Relaxed structures: CdHgS2

A uniaxial stress strained CdHgS2 along [11-20]. Positive strain is tensile. Indices refer to the conventional cell of the ordered crystal (R3m). On the cubic axes of the simpler crystal in which Cd and Hg aren't told apart, [11-20] is of the type <110>. The atoms and the rest of the lattice relaxed, so that the only stress is the imposed one.

CdHgS2 (R3m), -0.5% uniaxial strain along [11-20], relaxed in PBE:
{"group": "Cm", "cell": {"a": 7.322, "b": 4.196, "c": 7.305, "beta": 109.74}, "sites": [["Cd", "2a", 0.0007, 0, 0.0015], ["Hg", "2a", 0.0001, 0.5, 0.4989], ["S", "2a", 0.3736, 0, 0.122], ["S", "2a", 0.3755, 0.5, 0.6275]]}

CdHgS2 (R3m), +0.5% uniaxial strain along [11-20], relaxed in PBE:
{"group": "Cm", "cell": {"a": 7.286, "b": 4.238, "c": 7.269, "beta": 109.3}, "sites": [["Cd", "2a", 0.4996, 0.5, 0.998], ["Hg", "2a", 0.0007, 0.5, 0.5005], ["S", "2a", 0.124, 0, 0.373], ["S", "2a", 0.1258, 0.5, 0.8785]]}

CdHgS2 (R3m), +1% uniaxial strain along [11-20], relaxed in PBE:
{"group": "Cm", "cell": {"a": 7.268, "b": 4.259, "c": 7.251, "beta": 109.07}, "sites": [["Cd", "2a", 0.4997, 0.5, 0.9978], ["Hg", "2a", 0.001, 0.5, 0.5002], ["S", "2a", 0.1238, 0, 0.3732], ["S", "2a", 0.1255, 0.5, 0.8788]]}

CdHgS2 (R3m), +1% uniaxial strain along [11-20], other dimensions held, relaxed in PBE:
{"group": "Cm", "cell": {"a": 7.304, "b": 4.259, "c": 7.287, "beta": 109.52}, "sites": [["Cd", "2a", 0.4998, 0.5, 0.9978], ["Hg", "2a", 0.001, 0.5, 0.5002], ["S", "2a", 0.1237, 0, 0.3733], ["S", "2a", 0.1255, 0.5, 0.8788]]}
